ZnFe2Se4 (Fd-3m)

ZnFe2Se4 was derived from ZnMn2Se4 (Fd-3m) by replacing Mn by Fe.

Method
Structure relaxed by PBE in the program VASP. Relaxed separately: the machine-learned potential MACE-MPA-0.

Computing times, on virtual CPUs of a shared server
Method | k-points | One run
PBE (VASP) | 5×5×5 | 3.7 min on 6 CPUs
MACE-MPA-0 | n/a | under 1 s on 1 CPU
One run is the wall time to compute the 14-atom cell from scratch, at fixed geometry with those k-points, plus any analysis of its bands, orbitals and charges, which differs between methods.

The density of states is a broadened average over interpolated bands, and can be 20% or more from the value at the Fermi level itself. Bulk ZnFe2Se4 was computed with parallel spins. At its relaxed geometry under PBE, one antiparallel start ends within 15 meV per magnetic atom, so the true order is left open.

Properties
Property | Method and value
Formation energy (eV/atom) | PBE gives −0.291, MACE-MPA-0 gives −0.339
Spin moment per atom (μB) | PBE gives 0.29
Volume per atom (Å³) | PBE gives 19.16, MACE-MPA-0 gives 19.15
Bulk modulus (GPa) | MACE-MPA-0 gives 59
Density of states within 0.4 eV of E_F (states/eV per atom) | PBE gives 0.88

It has no band gap in PBE, and the states at the Fermi level are mainly Fe d.

Stability
At 0 K, MACE-MPA-0 finds no imaginary vibration at the zone centre.

Structure
The crystal is cubic (Fd-3m). Its primitive cell in POSCAR format:
ZnFe2Se4
1.0
-3.6197 -3.6197 5.1191
-3.6197 3.6197 5.1191
-7.2395 0 0
Fe Zn Se
4 2 8
Direct
0.125 0.625 0.625
0.625 0.125 0.625
0.625 0.625 0.125
0.625 0.625 0.625
0.25 0.25 0.25
0 0 0
0.8323 0.3892 0.3892
0.3892 0.8323 0.3892
0.3892 0.3892 0.8323
0.3892 0.3892 0.3892
0.4177 0.8608 0.8608
0.8608 0.4177 0.8608
0.8608 0.8608 0.4177
0.8608 0.8608 0.8608